Relaxed structures: ScAlN2

Hydrostatic pressure was applied to ScAlN2. The atoms and the lattice relaxed at each pressure.

ScAlN2 (P3m1), at 3 GPa, relaxed in PBE (VASP):
{"group": "P3m1", "cell": {"a": 3.324, "c": 5.163}, "sites": [["Al", "1b", "1/3", "2/3", 0.5005], ["N", "1a", 0, 0, 0.4058], ["N", "1b", "1/3", "2/3", 0.865], ["Sc", "1a", 0, 0, 0.9887]]}

ScAlN2 (P3m1), at 6 GPa, relaxed in PBE (VASP):
{"group": "P3m1", "cell": {"a": 3.31, "c": 5.114}, "sites": [["Al", "1b", "1/3", "2/3", 0.4994], ["N", "1a", 0, 0, 0.4067], ["N", "1b", "1/3", "2/3", 0.8657], ["Sc", "1a", 0, 0, 0.9881]]}

ScAlN2 (P3m1), at 9 GPa, relaxed in PBE (VASP):
{"group": "P3m1", "cell": {"a": 3.3, "c": 5.062}, "sites": [["Al", "1b", "1/3", "2/3", 0.4982], ["N", "1a", 0, 0, 0.4079], ["N", "1b", "1/3", "2/3", 0.8668], ["Sc", "1a", 0, 0, 0.9871]]}
